Relaxed structures: AgCuSn

Superlattices of AgCuSn and AuCuSn were built with (001) interfaces. Each has n planes of Ag and then n of Au, and n was varied. Each stands free: its atoms and lattice relaxed, so the two kinds of layer share one in-plane lattice. The two pure crystals are given unstrained, in the same structure.

AgAuCu2Sn2 (I4mm), 1 + 1 superlattice, relaxed in r2SCAN (VASP):
{"group": "I4mm", "cell": {"a": 4.161, "c": 12.644}, "sites": [["Ag", "2a", 0, 0, 0.1309], ["Au", "2a", 0, 0, 0.8689], ["Cu", "4b", 0, 0.5, 0.0006], ["Sn", "2a", 0, 0, 0.3502], ["Sn", "2a", 0, 0, 0.6487]]}

AgAuCu2Sn2 (I4mm), 1 + 1 superlattice, relaxed in PBEsol (VASP):
{"group": "I4mm", "cell": {"a": 4.114, "c": 12.614}, "sites": [["Ag", "2a", 0, 0, 0.1301], ["Au", "2a", 0, 0, 0.8698], ["Cu", "4b", 0, 0.5, 0.0007], ["Sn", "2a", 0, 0, 0.3476], ["Sn", "2a", 0, 0, 0.6511]]}

AgAuCu2Sn2 (P4/mmm), 2 + 2 superlattice, relaxed in PBEsol (VASP):
{"group": "P4/mmm", "cell": {"a": 4.081, "c": 12.778}, "sites": [["Ag", "2g", 0, 0, 0.1296], ["Au", "2h", 0.5, 0.5, 0.3678], ["Cu", "2e", 0, 0.5, 0.5], ["Cu", "2f", 0, 0.5, 0], ["Sn", "2g", 0, 0, 0.3448], ["Sn", "2h", 0.5, 0.5, 0.1517]]}
